Ba2SrB2O6 (R-3m)

This crystal was built from Ba2MgB2O6 (R-3m) by replacing Mg by Sr.

Method
We optimised the atoms and lattice with plane-wave r2SCAN in our DFT code, keeping the symmetry. We then ran the hybrid HSE06 (VASP) on the result.

Computing times, on virtual CPUs of a shared AMD EPYC server
Method | k-points | One run
r2SCAN (our DFT code) | 6×6×6 | 36 s on 1 CPU
mBJ (VASP) | 6×6×6 | not given
TASK (VASP) | 6×6×6 | not given
HSE06 (VASP) | 3×3×3 | not given
HISS (our DFT code) | 3×3×3 | 35 s on 1 CPU
HSE06+BSE (VASP) | 5×5×5 | not given
One run is the wall time to compute the 11-atom cell from scratch, at fixed geometry with those k-points, plus any analysis of its bands, orbitals and charges, which differs between methods. The time of a method with +BSE in its name includes its semilocal bands and screening, but not the run whose gap it borrows.

For the thermal conductivity, force constants were fitted to randomly displaced supercells, with k-meshes of their own, for the phonons' Boltzmann equation with three-phonon, four-phonon and isotope scattering. The crystal is perfect, ordered and at its 0 K volume, and conduction and scattering by electrons are left out. With r2SCAN or PBEsol, half of about 90 measured crystals came within a fifth and nine in ten within a factor of 2, not counting the softest and most anharmonic, for which no value is given. Heat that tunnels between modes is added, by Wigner's formula. Where vibrations are sensitive to thermal motion, as here, PBEsol has typically come out a sixth too low. A random alloy can conduct several times less than an ordered one, and tens of times less if its masses differ widely. A learned potential lacks long-range dipole forces, and is typically 10 to 25% from DFT.

Structure
The crystal is trigonal (R-3m). Its primitive cell in POSCAR format:
Ba2SrB2O6
1.0
2.7587 1.5927 6.2547
-2.7587 1.5927 6.2547
0 -3.1855 6.2547
B O Sr Ba
2 6 1 2
Direct
0.4231 0.4231 0.4231
0.5769 0.5769 0.5769
0.722 0.2873 0.722
0.278 0.7127 0.278
0.722 0.722 0.2873
0.278 0.278 0.7127
0.2873 0.722 0.722
0.7127 0.278 0.278
0 0 0
0.2111 0.2111 0.2111
0.7889 0.7889 0.7889

Properties
Band gap (eV): r2SCAN gives 4.17, HSE06 gives 5.22
Formation energy (eV/atom): r2SCAN gives −3.047
Volume per atom (Å³): r2SCAN gives 14.99
Mean lattice thermal conductivity at 300 K (W/(m K)): r2SCAN gives 1.56

In r2SCAN the gap is direct; the valence edge is mainly O p. The machine-learned potential PET-OMAD-S disagrees on the mean lattice thermal conductivity at 300 K, giving 0.83 W/(m K). Excitons were added by the Bethe-Salpeter equation (HSE06+BSE, in VASP), on PBEsol bands moved rigidly to the gap of HSE06. The equation's k-mesh and limited bands can put its refractive index 5% off, or 10% near the absorption edge. HSE06's gap is often 1 to 3 eV too narrow in a wide-gap crystal, and about 1 eV in a thin film, which puts the excitons too low by as much, and an index up to 15% too high. In HSE06+BSE, the mean refractive index at 589 nm is 1.88. The cohesive energies that follow leave out zero-point motion and spin-orbit coupling. Auxiliary-field quantum Monte Carlo (AFQMC, in our DFT code with VASP) gives a cohesive energy of 6.17 ± 0.08 eV/atom at the r2SCAN geometry, while PBEsol gives 6.48, r2SCAN gives 6.23, Hartree-Fock gives 4.34 and the RPA on Hartree-Fock's orbitals gives 5.85.

Stability
At 0 K, r2SCAN finds no imaginary vibration at the zone centre.